Crystal record: ScIn3Cr2O12 (Amm2)

ScIn3Cr2O12 was built from Lu2MoO6 (I-42m) by replacing Lu by In, then replacing Mo by Cr, then replacing 25% of the In by Sc in an ordered pattern.

VASP relaxed the cell in r2SCAN, with PBE PAW potentials (O, Sc_sv, Cr, In_d), a 520 eV cutoff, Gaussian smearing of 0.02 eV. That geometry also served for G0W0@r2SCAN (VASP).

Computing times, on virtual CPUs of a shared Intel Xeon server
Method | k-points | One run
r2SCAN (VASP) | 4×4×4 | 4.8 min on 6 CPUs
LAK (VASP) | 4×4×4 | 9.5 min on 2 CPUs
HSE06 (VASP) | 2×2×2 | 3.6 min on 16 CPUs
DD-r2SCANH (VASP) | 2×2×2 | 3.5 min on 16 CPUs
G0W0@r2SCAN (VASP) | 3×3×3 | 43 min on 16 CPUs
evGW0@PBEsol (VASP) | 2×2×2 | 17 min on 16 CPUs
One run is the wall time to compute the 18-atom cell from scratch, at fixed geometry with those k-points, plus any analysis of its bands, orbitals and charges, which differs between methods. One run of DD-r2SCANH (VASP) leaves out the run for its permittivity.

The G0W0@r2SCAN gap is rough, as its basis and k-mesh aren't fully converged. The properties listed below are for a state with no moment on Cr. Optical values are for the mean permittivity over polarisations, from direct transitions, broadened by 0.1 eV or more, and lack excitons, local fields and phonons. They have a k-mesh of their own (6×6×6), which can leave them a few per cent off. For G0W0@r2SCAN they come from the transitions of r2SCAN, all moved by the difference between the direct gaps, which can jump by a few tenths of an eV where that gap changes its k-point or its bands. The onset of absorption is not the band gap. In tests on known crystals, it was typically 23% too low in PBEsol and 8% too low in r2SCAN.

Property | Method and value
Band gap (eV) | r2SCAN gives 2.04, G0W0@r2SCAN gives 3.69
Formation energy (eV/atom) | r2SCAN gives −1.988
Volume per atom (Å³) | r2SCAN gives 12.18
Onset of strong absorption (10 per μm), in eV | r2SCAN gives 2.74, G0W0@r2SCAN gives 4.31

In r2SCAN the gap is direct in this ordered cell; the valence edge is mainly O p; the conduction edge is mainly Cr d. The self-consistent evGW0@PBEsol in the program VASP gives a band gap of 4.12 eV.

At 0 K, the machine-learned potential PET-MAD-S 1.6 finds no imaginary vibration in a supercell of 72 atoms. Its r2SCAN energy of mixing from In2CrO6 and Sc2CrO6 in the I-42m structure is +8 meV/atom.

The crystal is orthorhombic (Amm2). Its primitive cell in extended XYZ format, in Å:
18
Lattice="3.9218 3.9218 0 -3.9364 3.9364 0 -1.9609 -1.9609 7.0994" pbc="T T T"
O 1.929 3.921 3.57
O -1.944 3.937 3.57
O 0.001 1.992 3.57
O -0.016 5.866 3.57
O 0.93 2.992 0.965
O -2.998 2.998 0.992
O -2.906 1.031 6.086
O 1.025 1.025 6.121
O -0.944 4.866 0.965
O -0.939 0.939 0.992
O -1.031 2.906 6.086
O -1.025 -1.025 6.121
Cr 0 0 0.007
Cr -1.968 1.968 7.078
Sc -0.007 3.929 4.501
In 0 0 4.485
In 1.961 1.961 2.599
In -1.968 1.968 2.617